Relaxed structures: Rh2Co

Films of Rh2Co with (10-10) faces were cut to different thicknesses. Each has the bulk's composition, and bare surfaces. Indices refer to the conventional cell of the ordered crystal (P-3m1). On the cubic axes of the simpler crystal in which Co and Rh aren't told apart, (10-10) is of the type {211}. The in-plane lattice was held at the bulk's, and all atoms relaxed.

Rh2Co (P-3m1), spin-polarized, relaxed in PBEsol:
{"group": "P-3m1", "cell": {"a": 2.633, "c": 12.641}, "sites": [["Co", "2d", "1/3", "2/3", 0.0747], ["Rh", "2c", 0, 0, 0.2384], ["Rh", "2d", "1/3", "2/3", 0.5865]]}

Rh2Co (P-3m1), spin-polarized, relaxed in r2SCAN+rVV10:
{"group": "P-3m1", "cell": {"a": 2.643, "c": 12.718}, "sites": [["Co", "2d", "1/3", "2/3", 0.0758], ["Rh", "2c", 0, 0, 0.2385], ["Rh", "2d", "1/3", "2/3", 0.586]]}

The (10-10) surface of Rh2Co (P-3m1), 4.6 Å film, spin-polarized, relaxed in r2SCAN:
12
Lattice="2.6519 0 0 0 12.7655 0 0 0 16.8003" pbc="T T F"
Rh 0 7.503 6.61
Co 0 0.963 6.74
Rh 1.326 3.047 7.178
Rh 1.326 9.664 7.356
Rh 0 5.283 7.886
Co 0 11.773 8.049
Co 1.326 0.992 8.751
Rh 1.326 7.483 8.914
Rh 0 3.101 9.444
Rh 0 9.718 9.622
Co 1.326 11.803 10.061
Rh 1.326 5.263 10.19

The (10-10) surface of Rh2Co (P-3m1), 4.6 Å film, spin-polarized, relaxed in PBEsol:
12
Lattice="2.6329 0 0 0 12.641 0 0 0 16.8003" pbc="T T F"
Rh 0 7.466 6.729
Co 0 0.955 6.753
Rh 1.316 3.02 7.203
Rh 1.316 9.597 7.345
Rh 0 5.205 7.811
Co 0 11.669 8.072
Co 1.316 0.972 8.729
Rh 1.316 7.436 8.989
Rh 0 3.044 9.455
Rh 0 9.621 9.598
Co 1.316 11.686 10.047
Rh 1.316 5.175 10.071

The (10-10) surface of Rh2Co (P-3m1), 4.6 Å film, spin-polarized, relaxed in r2SCAN+rVV10:
12
Lattice="2.643 0 0 0 12.7189 0 0 0 16.8003" pbc="T T F"
Rh 0 7.472 6.609
Co 0 0.958 6.741
Rh 1.322 3.041 7.18
Rh 1.322 9.627 7.353
Rh 0 5.265 7.894
Co 0 11.728 8.048
Co 1.322 0.991 8.752
Rh 1.322 7.454 8.907
Rh 0 3.092 9.447
Rh 0 9.678 9.62
Co 1.322 11.761 10.059
Rh 1.322 5.247 10.191

The (10-10) surface of Rh2Co (P-3m1), 6.8 Å film, spin-polarized, relaxed in r2SCAN:
18
Lattice="2.6519 0 0 0 12.7655 0 0 0 19.0804" pbc="T T F"
Rh 0 7.529 6.561
Co 0 0.958 6.805
Rh 1.326 3.06 7.218
Rh 1.326 9.711 7.298
Rh 0 5.307 7.895
Co 0 11.775 8.106
Co 1.326 1.014 8.823
Rh 1.326 7.468 8.817
Rh 0 3.083 9.493
Rh 0 9.682 9.588
Rh 1.326 5.298 10.263
Co 1.326 11.752 10.258
Co 0 0.99 10.975
Rh 0 7.458 11.185
Rh 1.326 3.054 11.782
Rh 1.326 9.706 11.862
Co 0 11.807 12.276
Rh 0 5.236 12.519

The (10-10) surface of Rh2Co (P-3m1), 6.8 Å film, spin-polarized, relaxed in PBEsol:
18
Lattice="2.6329 0 0 0 12.641 0 0 0 19.0804" pbc="T T F"
Rh 0 7.486 6.62
Co 0 0.932 6.829
Rh 1.316 3.031 7.289
Rh 1.316 9.632 7.315
Rh 0 5.236 7.917
Co 0 11.674 8.114
Co 1.316 0.967 8.817
Rh 1.316 7.396 8.843
Rh 0 3.038 9.52
Rh 0 9.603 9.56
Rh 1.316 5.245 10.238
Co 1.316 11.674 10.263
Co 0 0.967 10.967
Rh 0 7.405 11.164
Rh 1.316 3.009 11.766
Rh 1.316 9.61 11.791
Co 0 11.709 12.251
Rh 0 5.155 12.461

The (10-10) surface of Rh2Co (P-3m1), 6.8 Å film, spin-polarized, relaxed in r2SCAN+rVV10:
18
Lattice="2.643 0 0 0 12.7189 0 0 0 19.0804" pbc="T T F"
Rh 0 7.498 6.568
Co 0 0.946 6.804
Rh 1.322 3.05 7.222
Rh 1.322 9.675 7.305
Rh 0 5.286 7.897
Co 0 11.731 8.115
Co 1.322 1.007 8.82
Rh 1.322 7.441 8.822
Rh 0 3.073 9.49
Rh 0 9.646 9.591
Rh 1.322 5.278 10.258
Co 1.322 11.711 10.26
Co 0 0.988 10.966
Rh 0 7.433 11.183
Rh 1.322 3.044 11.775
Rh 1.322 9.669 11.858
Co 0 11.773 12.277
Rh 0 5.221 12.513

The (10-10) surface of Rh2Co (P-3m1), 9.1 Å film, spin-polarized, relaxed in r2SCAN:
24
Lattice="2.6519 0 0 0 12.7655 0 0 0 21.3606" pbc="T T F"
Rh 0 7.589 6.563
Co 0 0.965 6.844
Rh 1.326 3.076 7.229
Rh 1.326 9.732 7.312
Rh 0 5.302 7.866
Co 0 11.795 8.186
Co 1.326 1.012 8.845
Rh 1.326 7.473 8.798
Rh 0 3.102 9.498
Rh 0 9.704 9.608
Rh 1.326 5.31 10.255
Co 1.326 11.776 10.331
Co 0 0.989 11.03
Rh 0 7.456 11.105
Rh 1.326 3.062 11.752
Rh 1.326 9.664 11.863
Co 0 11.754 12.515
Rh 0 5.293 12.562
Co 1.326 0.971 13.174
Rh 1.326 7.463 13.495
Rh 0 3.034 14.048
Rh 0 9.689 14.132
Co 1.326 11.801 14.517
Rh 1.326 5.176 14.797

The (10-10) surface of Rh2Co (P-3m1), 9.1 Å film, spin-polarized, relaxed in PBEsol:
24
Lattice="2.6329 0 0 0 12.641 0 0 0 21.3606" pbc="T T F"
Rh 0 7.509 6.569
Co 0 0.934 6.883
Rh 1.316 3.032 7.272
Rh 1.316 9.641 7.317
Rh 0 5.25 7.894
Co 0 11.683 8.201
Rh 1.316 7.407 8.795
Co 1.316 0.987 8.865
Rh 0 3.073 9.526
Rh 0 9.609 9.601
Rh 1.316 5.253 10.263
Co 1.316 11.679 10.314
Co 0 0.962 11.046
Rh 0 7.388 11.098
Rh 1.316 3.032 11.759
Rh 1.316 9.568 11.835
Co 0 11.654 12.496
Rh 0 5.234 12.565
Co 1.316 0.958 13.159
Rh 1.316 7.391 13.466
Rh 0 3 14.043
Rh 0 9.609 14.088
Co 1.316 11.707 14.478
Rh 1.316 5.132 14.792

The (10-10) surface of Rh2Co (P-3m1), 9.1 Å film, spin-polarized, relaxed in r2SCAN+rVV10:
24
Lattice="2.643 0 0 0 12.7189 0 0 0 21.3606" pbc="T T F"
Rh 0 7.56 6.569
Co 0 0.954 6.846
Rh 1.322 3.065 7.233
Rh 1.322 9.701 7.32
Rh 0 5.285 7.874
Co 0 11.753 8.2
Co 1.322 1.009 8.846
Rh 1.322 7.449 8.803
Rh 0 3.091 9.499
Rh 0 9.667 9.613
Rh 1.322 5.29 10.255
Co 1.322 11.734 10.336
Co 0 0.985 11.025
Rh 0 7.429 11.106
Rh 1.322 3.052 11.748
Rh 1.322 9.628 11.862
Co 0 11.71 12.514
Rh 0 5.27 12.558
Co 1.322 0.966 13.16
Rh 1.322 7.434 13.486
Rh 0 3.018 14.041
Rh 0 9.653 14.127
Co 1.322 11.765 14.515
Rh 1.322 5.159 14.792
